Crystal record: Ta2NbCr3N6 (P31m)

Ta2NbCr3N6 was built from NbWN2 (P3m1; itself made from WN by substitution) by replacing W by Cr, then replacing 66.7% of the Nb by Ta in an ordered pattern.

Structure relaxed by r2SCAN in the program VASP. Relaxed separately: PBEsol (Quantum ESPRESSO) and the machine-learned potential PET-OMat-S.

Computing times, on virtual CPUs of a shared Intel Xeon server
Method | k-points | One run
r2SCAN (VASP) | 6×7×7 | not given
PBEsol (Quantum ESPRESSO) | 6×7×7 | 6 min on 8 CPUs
SCAN (VASP) | 6×7×7 | not given
HSE06 (VASP) | 4×4×4 | not given
PET-OMat-S | n/a | under 1 s on 1 CPU
One run is the wall time to compute the 12-atom cell from scratch, at fixed geometry with those k-points, plus any analysis of its bands, orbitals and charges, which differs between methods.

r2SCAN tends to overstate a metal's moments. The density of states is a broadened average over interpolated bands, and can be 20% or more from the value at the Fermi level itself. The spins were started parallel, and another order may lie lower.

The crystal is trigonal (P31m). Its primitive cell in POSCAR format:
Ta2NbCr3N6
1.0
0 0 5.5553
0 5.4553 0
-4.7244 -2.7277 0
N Ta Nb Cr
6 2 1 3
Direct
0.964 0 0.9964
0.964 0.3369 0.6703
0.964 0.6631 0.3333
0.5134 0.3333 0
0.5134 0.6667 0.6667
0.5259 0 0.3333
0.1503 0.3333 0
0.1503 0.6667 0.6667
0.1637 0 0.3333
0.6137 0 0.9984
0.6137 0.335 0.6683
0.6137 0.665 0.3333

Property | Method and value
Formation energy (eV/atom) | r2SCAN gives −0.750, PBEsol gives −0.722, PET-OMat-S gives −0.653
Spin moment per atom (μB) | r2SCAN gives 0.39, PBEsol gives 0.31
Volume per atom (Å³) | r2SCAN gives 11.93, PBEsol gives 11.39, PET-OMat-S gives 12.01
Bulk modulus (GPa) | PET-OMat-S gives 195
Density of states within 0.4 eV of E_F (states/eV per atom) | r2SCAN gives 0.43, PBEsol gives 0.56

It has no band gap in r2SCAN, and the states at the Fermi level are mainly Cr d and Ta d.

At 0 K, PET-OMat-S finds no imaginary vibration in a supercell of 24 atoms.